Crystal record: TiNbAl2 (Pmm2)

TiNbAl2 was derived from TiTaCu2 (Pmm2; itself made from Ti by substitution) by replacing Ta by V, then replacing V by Nb, then replacing Cu by Al.

The geometry is from PBE (VASP, 500 eV cutoff) under symmetry constraints.

Computing times, on virtual CPUs of a shared server
Method | k-points | One run
PBE (VASP) | 13×8×8 | 97 s on 1 CPU
One run is the wall time to compute the 4-atom cell from scratch, at fixed geometry with those k-points, plus any analysis of its bands, orbitals and charges, which differs between methods.

The density of states is a broadened average over interpolated bands, and can be 20% or more from the value at the Fermi level itself. The Fermi velocity is from interpolated bands, which at times puts it 10 to 20% too low.

Formation energy (eV/atom): PBE gives −0.242
Volume per atom (Å³): PBE gives 16.98
Density of states at E_F (states/eV per atom): PBE gives 0.95
Mean Fermi velocity (10⁵ m/s): PBE gives 2.9

It has no band gap in PBE, and the states at the Fermi level are mainly Ti d and Nb d. The machine-learned potential MACE-MPA-0 has no result, as its cell changes shape by over a third as it relaxes.

data_TiNbAl2
_symmetry_space_group_name_H-M 'Pmm2'
_symmetry_Int_Tables_number 25
_cell_length_a 2.892
_cell_length_b 4.656
_cell_length_c 5.046
_cell_angle_alpha 90
_cell_angle_beta 90
_cell_angle_gamma 90
loop_
_atom_site_label
_atom_site_fract_x
_atom_site_fract_y
_atom_site_fract_z
Ti1 0 0 0.8299
Al1 0.5 0.5 0.6673
Al2 0 0.5 0.1645
Nb1 0.5 0 0.3383